Relaxed structures: V3Cr3Ga2

In V3Cr3Ga2, every V atom was replaced by Ti, Nb, Ta or W. Each began in the structure of V3Cr3Ga2, and the atoms and the lattice relaxed within its symmetry.

W3Cr3Ga2 (Pmm2), held on the lattice of V3Cr3Ga2, relaxed in PBE (GPAW):
{"group": "Pmm2", "cell": {"a": 4.706, "b": 4.708, "c": 4.675}, "sites": [["Cr", "1b", 0, 0.5, 0.2514], ["Cr", "2h", 0.5, 0.2529, 0.995], ["Ga", "1a", 0, 0, 0.0103], ["Ga", "1d", 0.5, 0.5, 0.4847], ["W", "1b", 0, 0.5, 0.756], ["W", "2e", 0.2509, 0, 0.5038]]}
